Magnetic moments of LuV6Si6 (P6/mmm)

The starting structure is that of HfMn6Ge6 (P6/mmm), with Mn replaced by V, Ge replaced by Si, and Hf replaced by Lu.

VASP relaxed the atoms and the lattice in PBE, with PBE PAW potentials (Si, V_pv, Lu_3), a 520 eV cutoff, Gaussian smearing of 0.1 eV and 6×6×3 k-points along the computed cell's own vectors. The spins are collinear and spin–orbit coupling is left out, so no moment has an orbital part. An atom's moment is the part within a sphere round it, so the atoms' moments needn't add up to the cell's.

Computing times, on virtual CPUs of a shared Intel Xeon server
Method | k-points | Work | Runs | Total CPU time
PBE (VASP) | 6×6×3 | 1 cell of 13 atoms, relaxed | 6 | 2.2 h
A total includes any relaxation, mostly from another method's geometry, and further runs for band edges, spin states, other properties or references, whose cells and meshes can differ.

The PBE formation energy is against the pure elements, each relaxed by the same method, and has no fitted corrections. In a test on known compounds, such values lay typically 0.05 eV per atom from measured enthalpies, and over 0.18 in one case of ten. It doesn't show whether the crystal is stable against other compounds.

The crystal is hexagonal, P6/mmm (No. 191), with a = 5.141 Å, c = 8.244 Å. These and the sites are of the conventional cell, and the computed one has 13 atoms.

Element | Site | Position | Spin moment in PBE (μB)
Si | 2e | 0, 0, 0.3479 | 0.00
Si | 2c | 1/3, 2/3, 0 | 0.00
Si | 2d | 1/3, 2/3, 1/2 | 0.00
V | 6i | 0, 1/2, 0.2512 | 0.00
Lu | 1a | 0, 0, 0 | 0.00

Net spin moment of the 13-atom cell: PBE gives 0.00 μB
Formation energy: PBE gives −0.510 eV/atom
Volume: PBE gives 14.52 Å³ per atom

In PBE the state given has no atom with a moment of 0.1 μB or more, and no gap or one of under 0.1 eV. Its spins started with sizes of 2.5 μB on V. The crystal was first relaxed from a start with parallel spins, and two other patterns of signs were then tried at that geometry. Both ended with much the same moments as the first. An order that wasn't tried may lie lower. The relaxation kept the symmetry of the atoms and their starting spins. Any distortions of under 0.02 Å were then averaged out.